Relaxed structures: ZnSnP2

In ZnSnP2, every P atom was replaced by As or Sb. Each began in the structure of ZnSnP2, and the atoms and the lattice relaxed within its symmetry.

ZnSnP2 (P-4m2), relaxed in LDA (CP2K):
{"group": "P-4m2", "cell": {"a": 3.947, "c": 5.553}, "sites": [["P", "2g", 0, 0.5, 0.2256], ["Sn", "1c", 0.5, 0.5, 0.5], ["Zn", "1a", 0, 0, 0]]}

ZnSnAs2 (P-4m2), relaxed in r2SCAN (our DFT code):
{"group": "P-4m2", "cell": {"a": 4.161, "c": 5.835}, "sites": [["As", "2g", 0, 0.5, 0.225], ["Sn", "1c", 0.5, 0.5, 0.5], ["Zn", "1a", 0, 0, 0]]}

ZnSnAs2 (P-4m2), relaxed in LDA (CP2K):
{"group": "P-4m2", "cell": {"a": 4.109, "c": 5.752}, "sites": [["As", "2g", 0, 0.5, 0.2237], ["Sn", "1c", 0.5, 0.5, 0.5], ["Zn", "1a", 0, 0, 0]]}

ZnSnSb2 (P-4m2), relaxed in r2SCAN (our DFT code):
{"group": "P-4m2", "cell": {"a": 4.486, "c": 6.271}, "sites": [["Sb", "2g", 0, 0.5, 0.2227], ["Sn", "1c", 0.5, 0.5, 0.5], ["Zn", "1a", 0, 0, 0]]}

ZnSnSb2 (P-4m2), relaxed in PBEsol (VASP):
{"group": "P-4m2", "cell": {"a": 4.468, "c": 6.224}, "sites": [["Sb", "2g", 0, 0.5, 0.2205], ["Sn", "1c", 0.5, 0.5, 0.5], ["Zn", "1a", 0, 0, 0]]}

ZnSnSb2 (P-4m2), relaxed in LDA (CP2K):
{"group": "P-4m2", "cell": {"a": 4.416, "c": 6.169}, "sites": [["Sb", "2g", 0, 0.5, 0.2221], ["Sn", "1c", 0.5, 0.5, 0.5], ["Zn", "1a", 0, 0, 0]]}

ZnSnAs2 (P-4m2), held on the lattice of ZnSnP2, relaxed in r2SCAN (our DFT code):
{"group": "P-4m2", "cell": {"a": 4.003, "c": 5.635}, "sites": [["As", "2g", 0, 0.5, 0.2225], ["Sn", "1c", 0.5, 0.5, 0.5], ["Zn", "1a", 0, 0, 0]]}

ZnSnAs2 (P-4m2), held on the lattice of ZnSnP2, relaxed in PBEsol (VASP):
{"group": "P-4m2", "cell": {"a": 3.989, "c": 5.6}, "sites": [["As", "2g", 0, 0.5, 0.2202], ["Sn", "1c", 0.5, 0.5, 0.5], ["Zn", "1a", 0, 0, 0]]}

ZnSnAs2 (P-4m2), held on the lattice of ZnSnP2, relaxed in LDA (CP2K):
{"group": "P-4m2", "cell": {"a": 3.947, "c": 5.554}, "sites": [["As", "2g", 0, 0.5, 0.2224], ["Sn", "1c", 0.5, 0.5, 0.5], ["Zn", "1a", 0, 0, 0]]}
